Relaxed structures: Zr2RhPt3Si4

In Zr2RhPt3Si4, one Zr atom in 8 was replaced by Sc, Hf or W. All runs used one cell of 40 atoms, in which the atoms and the lattice relaxed.

Zr2RhPt3Si4 (P-4m2), relaxed in r2SCAN:
{"group": "P-4m2", "cell": {"a": 3.865, "c": 10.649}, "sites": [["Pt", "1b", 0.5, 0.5, 0], ["Pt", "2g", 0, 0.5, 0.6387], ["Rh", "1a", 0, 0, 0], ["Si", "1c", 0.5, 0.5, 0.5], ["Si", "1d", 0, 0, 0.5], ["Si", "2g", 0, 0.5, 0.8601], ["Zr", "2g", 0, 0.5, 0.2232]]}

Zr2RhPt3Si4 (P-4m2), relaxed in PBEsol:
{"group": "P-4m2", "cell": {"a": 3.846, "c": 10.614}, "sites": [["Pt", "1b", 0.5, 0.5, 0], ["Pt", "2g", 0, 0.5, 0.6393], ["Rh", "1a", 0, 0, 0], ["Si", "1c", 0.5, 0.5, 0.5], ["Si", "1d", 0, 0, 0.5], ["Si", "2g", 0, 0.5, 0.8602], ["Zr", "2g", 0, 0.5, 0.2237]]}

Sc substituting for Zr in Zr2RhPt3Si4 (P-4m2), 1 in 8, relaxed in r2SCAN:
40
Lattice="0 7.7315 0 -7.7331 0 0 3.8665 3.8657 10.6422" pbc="T T T"
Pt -5.794 1.933 0.008
Pt -1.939 1.933 0.008
Rh 0 3.873 -0.001
Rh 0 7.724 -0.001
Si -5.804 3.864 1.489
Si -1.929 3.864 1.489
Si -5.804 7.733 1.489
Si -1.929 7.733 1.489
Zr -3.867 1.933 2.375
Sc 0 1.933 2.417
Zr -3.867 5.799 2.356
Zr 0 5.799 2.375
Pt -5.787 3.878 3.844
Pt -1.946 3.878 3.844
Pt -5.787 7.719 3.844
Pt -1.946 7.719 3.844
Si -5.796 1.933 5.309
Si -1.937 1.933 5.309
Si -3.867 3.868 5.333
Si 0 3.869 5.308
Si -1.936 5.799 5.333
Si 1.936 5.799 5.333
Si -3.867 7.729 5.333
Si 0 7.728 5.308
Pt -3.867 5.799 6.812
Pt 0 5.799 6.796
Pt -3.867 9.664 6.797
Pt 0 9.664 6.781
Zr -1.932 3.867 8.264
Zr 1.932 3.867 8.264
Zr -1.932 7.731 8.264
Zr 1.932 7.731 8.264
Si 0 9.664 9.142
Si -3.867 5.799 9.17
Si 0 5.799 9.154
Si -3.867 9.664 9.154
Rh 0 3.864 10.636
Rh 0 7.734 10.636
Pt -1.93 9.664 10.638
Pt 1.93 9.664 10.638

Sc substituting for Zr in Zr2RhPt3Si4 (P-4m2), 1 in 8, relaxed in PBEsol:
40
Lattice="0 7.6911 0 -7.6922 0 0 3.8461 3.8456 10.6151" pbc="T T T"
Pt -5.764 1.923 0.005
Pt -1.928 1.923 0.005
Si -5.774 3.843 1.484
Si -1.918 3.843 1.484
Si -5.774 7.694 1.484
Si -1.918 7.694 1.484
Zr -3.846 1.923 2.373
Sc 0 1.923 2.407
Zr -3.846 5.768 2.351
Zr 0 5.768 2.373
Pt -5.757 3.857 3.827
Pt -1.935 3.857 3.827
Pt -5.757 7.68 3.827
Pt -1.935 7.68 3.827
Si -5.764 1.923 5.297
Si -1.928 1.923 5.297
Si -3.846 3.848 5.32
Si 0 3.85 5.296
Si -1.926 5.768 5.32
Si 1.926 5.768 5.32
Si -3.846 7.689 5.32
Si 0 7.687 5.296
Pt -3.846 5.768 6.802
Pt 0 5.768 6.787
Pt -3.846 9.614 6.789
Pt 0 9.614 6.771
Zr -1.922 3.846 8.24
Zr 1.922 3.846 8.24
Zr -1.922 7.691 8.24
Zr 1.922 7.691 8.24
Si -3.846 5.768 9.146
Si 0 5.768 9.131
Si -3.846 9.614 9.133
Si 0 9.614 9.12
Rh 0 3.843 10.61
Rh 0 7.693 10.61
Rh 3.846 7.698 10.613
Pt -1.919 9.614 10.612
Pt 1.919 9.614 10.612
Rh 3.846 11.53 10.613

Hf substituting for Zr in Zr2RhPt3Si4 (P-4m2), 1 in 8, relaxed in r2SCAN:
40
Lattice="0 7.7198 0 -7.7209 0 0 3.8604 3.8599 10.6586" pbc="T T T"
Rh 0 0.002 0.004
Pt -5.792 1.93 0.002
Pt -1.929 1.93 0.002
Rh -3.86 3.859 0.005
Rh 0 3.858 0.004
Pt -5.792 5.79 0.003
Pt -1.929 5.79 0.003
Rh -3.86 7.72 0.005
Si -5.793 3.858 1.494
Si -1.928 3.858 1.494
Si -5.793 7.722 1.494
Si -1.928 7.722 1.494
Hf 0 1.93 2.348
Zr -3.86 1.93 2.379
Zr -3.86 5.79 2.381
Zr 0 5.79 2.379
Pt -5.801 3.849 3.848
Pt -1.92 3.849 3.848
Pt -5.801 7.73 3.848
Pt -1.92 7.73 3.848
Si -3.86 3.857 5.321
Si 0 3.857 5.337
Si -1.928 5.79 5.321
Si 1.928 5.79 5.321
Si -3.86 7.722 5.321
Si 0 7.722 5.337
Si -1.928 9.65 5.337
Si 1.928 9.65 5.337
Pt -3.86 5.79 6.799
Pt 0 5.79 6.807
Pt -3.86 9.65 6.808
Pt 0 9.65 6.814
Zr -1.93 3.86 8.283
Zr 1.93 3.86 8.283
Zr -1.93 7.719 8.283
Zr 1.93 7.719 8.283
Si -3.86 5.79 9.159
Si 0 5.79 9.166
Si -3.86 9.65 9.166
Si 0 9.65 9.171

Hf substituting for Zr in Zr2RhPt3Si4 (P-4m2), 1 in 8, relaxed in PBEsol:
40
Lattice="0 7.6817 0 -7.6826 0 0 3.8413 3.8409 10.6289" pbc="T T T"
Rh 0 0.002 0.003
Pt -5.763 1.92 0.001
Pt -1.92 1.92 0.001
Rh -3.841 3.84 0.004
Rh 0 3.839 0.003
Pt -5.763 5.761 0.003
Pt -1.92 5.761 0.003
Rh -3.841 7.682 0.004
Si -5.763 3.84 1.488
Si -1.919 3.84 1.488
Si -5.763 7.683 1.488
Si -1.919 7.683 1.488
Hf 0 1.92 2.349
Zr -3.841 1.92 2.375
Zr -3.841 5.761 2.379
Zr 0 5.761 2.376
Pt -5.773 3.83 3.83
Pt -1.91 3.83 3.83
Pt -5.773 7.693 3.83
Pt -1.91 7.693 3.83
Si -3.841 3.838 5.305
Si 0 3.838 5.323
Si -5.764 5.761 5.305
Si -1.918 5.761 5.305
Si -3.841 7.684 5.305
Si 0 7.684 5.323
Si -1.918 9.602 5.324
Si 1.918 9.602 5.324
Pt -3.841 5.761 6.787
Pt 0 5.761 6.796
Pt -3.841 9.602 6.796
Pt 0 9.602 6.804
Zr -1.921 3.841 8.257
Zr 1.921 3.841 8.257
Zr -1.921 7.681 8.257
Zr 1.921 7.681 8.257
Si -3.841 5.761 9.135
Si 0 5.761 9.141
Si -3.841 9.602 9.142
Si 0 9.602 9.147

W substituting for Zr in Zr2RhPt3Si4 (P-4m2), 1 in 8, relaxed in r2SCAN:
40
Lattice="0 7.7081 0 -7.7015 0 0 3.8507 3.854 10.6453" pbc="T T T"
Rh -3.851 3.851 0.055
Pt -5.782 5.781 0.052
Pt -1.919 5.781 0.052
Rh -3.851 7.711 0.055
Si -5.822 3.806 1.502
Si -1.88 3.806 1.502
Si -5.822 7.756 1.502
Si -1.88 7.756 1.502
W 0 1.927 2.133
Zr -3.851 1.927 2.409
Zr -3.851 5.781 2.397
Zr 0 5.781 2.413
Pt -5.824 3.808 3.852
Pt -1.877 3.808 3.852
Pt -5.824 7.754 3.852
Pt -1.877 7.754 3.852
Si -3.851 3.824 5.281
Si -1.895 5.781 5.281
Si 1.895 5.781 5.281
Si -3.851 7.738 5.281
Si 0 3.848 5.374
Si 0 7.715 5.374
Si -1.918 9.635 5.369
Si 1.918 9.635 5.369
Pt -3.851 5.781 6.713
Pt 0 5.781 6.822
Pt -3.851 9.635 6.819
Pt 0 9.635 6.852
Zr -1.914 3.838 8.267
Zr 1.914 3.838 8.267
Zr -1.914 7.724 8.267
Zr 1.914 7.724 8.267
Si -3.851 5.781 9.073
Si 0 5.781 9.173
Si -3.851 9.635 9.174
Si 0 9.635 9.218
Rh -3.851 3.875 10.609
Pt -1.945 5.781 10.593
Pt 1.945 5.781 10.593
Rh -3.851 7.687 10.609

W substituting for Zr in Zr2RhPt3Si4 (P-4m2), 1 in 8, relaxed in PBEsol:
40
Lattice="0 7.6689 0 -7.6624 0 0 3.8312 3.8345 10.6172" pbc="T T T"
Rh -3.831 3.831 0.052
Pt -5.753 5.752 0.051
Pt -1.909 5.752 0.051
Rh -3.831 7.672 0.052
Si -5.787 3.792 1.495
Si -1.875 3.792 1.495
Si -5.787 7.712 1.495
Si -1.875 7.712 1.495
W 0 1.917 2.149
Zr -3.831 1.917 2.404
Zr -3.831 5.752 2.41
Zr 0 5.752 2.409
Pt -5.8 3.783 3.831
Pt -1.862 3.783 3.831
Pt -5.8 7.72 3.831
Pt -1.862 7.72 3.831
Si -3.831 3.804 5.259
Si -1.885 5.752 5.259
Si 1.885 5.752 5.259
Si -3.831 7.7 5.259
Si 0 3.827 5.363
Si 0 7.677 5.363
Si -1.907 9.586 5.359
Si 1.907 9.586 5.359
Pt -3.831 5.752 6.698
Pt 0 5.752 6.812
Pt -3.831 9.586 6.809
Pt 0 9.586 6.845
Zr -1.907 3.822 8.241
Zr 1.907 3.822 8.241
Zr -1.907 7.682 8.241
Zr 1.907 7.682 8.241
Si -3.831 5.752 9.05
Si 0 5.752 9.151
Si -3.831 9.586 9.152
Si 0 9.586 9.195
Rh -3.831 3.855 10.584
Pt -1.936 5.752 10.57
Pt 1.936 5.752 10.57
Rh -3.831 7.649 10.584
